Relaxed structures: Al3PAs2

One point defect at a time was put into Al3PAs2: P vacancy; As vacancy; Al vacancy (next to 2 As and 2 P). The perfect cell has 30 atoms. Its lattice was held, and the atoms relaxed.

A neutral P vacancy in Al3PAs2 (Imm2), 30-atom cell, spin-polarized, relaxed in PBE:
29
Lattice="5.9968 5.9957 2.8258 5.9968 -5.9957 2.8258 7.9957 0 -5.6515" pbc="T T T"
As 9.939 -1.959 -2.883
As 9.939 1.959 -2.883
As 13.994 -2.038 -2.82
As 13.994 2.038 -2.82
Al 13.98 -4.26 -1.629
Al 13.98 4.26 -1.629
Al 9.948 -4.038 -1.443
Al 6.011 0 -1.392
Al 9.998 0 -1.368
Al 9.948 4.038 -1.443
Al 13.968 0 -1.347
Al 1.988 0 -1.185
As 12.018 -4.017 -0.068
As 12.018 4.017 -0.068
P 4.059 0 0.007
P 8.004 0 -0.017
P 11.986 0 0.001
P 15.938 0 0.016
As 7.983 -4.022 0.076
As 7.983 4.022 0.076
Al 4.003 -1.951 1.382
Al 12.019 -1.958 1.384
Al 8.011 -1.921 1.406
Al 8.011 1.921 1.406
Al 4.003 1.951 1.382
Al 12.019 1.958 1.384
As 10.031 -1.95 2.877
As 10.031 1.95 2.877
Al 10.043 0 4.49

A neutral As vacancy in Al3PAs2 (Imm2), 30-atom cell, spin-polarized, relaxed in PBE:
29
Lattice="5.9968 5.9957 2.8258 5.9968 -5.9957 2.8258 7.9957 0 -5.6515" pbc="T T T"
As 9.744 1.982 -2.859
P 13.982 -5.989 -2.821
As 10.035 -1.996 -2.814
As 13.981 -2.012 -2.806
As 13.931 1.986 -2.815
Al 10.492 -4.064 -1.451
Al 9.984 4.028 -1.466
Al 13.501 -4.066 -1.428
Al 9.978 0.014 -1.359
Al 14.004 4.047 -1.434
Al 14.005 -0.005 -1.339
Al 5.996 0.116 -1.341
As 8.234 -4.01 -0.087
P 11.995 -0.051 0
P 3.985 0.04 -0.022
P 7.984 0.003 0.011
P 16.031 -0.005 -0.007
As 8.003 4.005 0.029
As 11.992 4.07 0.007
Al 7.977 -2.003 1.352
Al 11.996 -2.002 1.436
Al 4.02 -1.914 1.364
Al 3.863 1.943 1.419
Al 7.995 1.941 1.414
Al 12.107 1.948 1.387
Al 7.985 -5.933 1.464
As 9.965 -2.025 2.815
As 10.057 1.992 2.824
Al 10.017 -0.024 4.286

A neutral Al vacancy (next to 2 As and 2 P) in Al3PAs2 (Imm2), 30-atom cell, relaxed in PBE:
29
Lattice="5.9968 5.9957 2.8258 5.9968 -5.9957 2.8258 7.9957 0 -5.6515" pbc="T T T"
As 9.981 -1.985 -2.822
As 13.99 -1.984 -2.802
As 9.981 1.985 -2.822
As 13.99 1.984 -2.802
Al 9.999 -4.096 -1.501
Al 13.986 -4.097 -1.504
Al 9.999 4.096 -1.501
Al 13.986 4.097 -1.504
Al 5.997 0 -1.359
Al 1.992 0 -1.312
Al 9.983 0 -1.345
Al 14.001 0 -1.298
P 16.019 0 -0.076
As 8.026 -4.015 0.015
As 11.989 -4.007 -0.01
P 4.016 0 -0.001
P 7.988 0 -0.003
P 11.974 0 0.011
As 8.026 4.015 0.015
As 11.989 4.007 -0.01
Al 3.997 -1.965 1.399
Al 8.003 -1.924 1.41
Al 11.99 -1.942 1.411
Al 8.003 1.924 1.41
Al 11.99 1.942 1.411
Al 3.997 1.965 1.399
As 9.999 -1.954 2.872
As 9.999 1.954 2.872
P 11.953 0 5.558
